Relaxed structures: NaInSe2

In NaInSe2, every Na atom was replaced by Li or Ag. Each began in the structure of NaInSe2, and the atoms and the lattice relaxed within its symmetry.

NaInSe2 (R-3m), relaxed in r2SCAN+D4 (VASP):
{"group": "R-3m", "cell": {"a": 3.983, "c": 20.703}, "sites": [["In", "3a", 0, 0, 0], ["Na", "3b", 0, 0, 0.5], ["Se", "6c", 0, 0, 0.2587]]}

LiInSe2 (R-3m), relaxed in r2SCAN+D4 (VASP):
{"group": "R-3m", "cell": {"a": 3.909, "c": 19.366}, "sites": [["In", "3a", 0, 0, 0], ["Li", "3b", 0, 0, 0.5], ["Se", "6c", 0, 0, 0.2515]]}

AgInSe2 (R-3m), relaxed in PBE (Quantum ESPRESSO):
{"group": "R-3m", "cell": {"a": 4.005, "c": 19.873}, "sites": [["Ag", "3b", 0, 0, 0.5], ["In", "3a", 0, 0, 0], ["Se", "6c", 0, 0, 0.2517]]}

AgInSe2 (R-3m), held on the lattice of NaInSe2, relaxed in PBEsol (VASP):
{"group": "R-3m", "cell": {"a": 3.973, "c": 20.91}, "sites": [["Ag", "3b", 0, 0, 0.5], ["In", "3a", 0, 0, 0], ["Se", "6c", 0, 0, 0.2532]]}

AgInSe2 (R-3m), held on the lattice of NaInSe2, relaxed in PBE (Quantum ESPRESSO):
{"group": "R-3m", "cell": {"a": 4.037, "c": 21.189}, "sites": [["Ag", "3b", 0, 0, 0.5], ["In", "3a", 0, 0, 0], ["Se", "6c", 0, 0, 0.2551]]}

AgInSe2 (R-3m), held on the lattice of NaInSe2, relaxed in r2SCAN+D4 (VASP):
{"group": "R-3m", "cell": {"a": 3.983, "c": 20.701}, "sites": [["Ag", "3b", 0, 0, 0.5], ["In", "3a", 0, 0, 0], ["Se", "6c", 0, 0, 0.2554]]}
